Relaxed structures: SnZnTe2

In SnZnTe2, every Te atom was replaced by S or Se. Each began in the structure of SnZnTe2, and the atoms and the lattice relaxed within its symmetry.

SnZnTe2 (I4/mcm), unstable to distortion according to a learned potential, relaxed in LDA (Quantum ESPRESSO):
{"group": "I4/mcm", "cell": {"a": 7.496, "c": 7.214}, "sites": [["Sn", "4b", 0, 0.5, 0.25], ["Te", "8h", 0.2194, 0.2806, 0.5], ["Zn", "4a", 0, 0, 0.25]]}

SnZnS2 (P4/mmm), unstable to distortion according to a learned potential, relaxed in LDA (Quantum ESPRESSO):
{"group": "P4/mmm", "cell": {"a": 4.632, "c": 3.29}, "sites": [["S", "2f", 0, 0.5, 0], ["Sn", "1d", 0.5, 0.5, 0.5], ["Zn", "1b", 0, 0, 0.5]]}

SnZnSe2 (I4/mcm), unstable to distortion according to a learned potential, relaxed in LDA (Quantum ESPRESSO):
{"group": "I4/mcm", "cell": {"a": 6.92, "c": 6.873}, "sites": [["Se", "8h", 0.2288, 0.2712, 0.5], ["Sn", "4b", 0, 0.5, 0.25], ["Zn", "4a", 0, 0, 0.25]]}
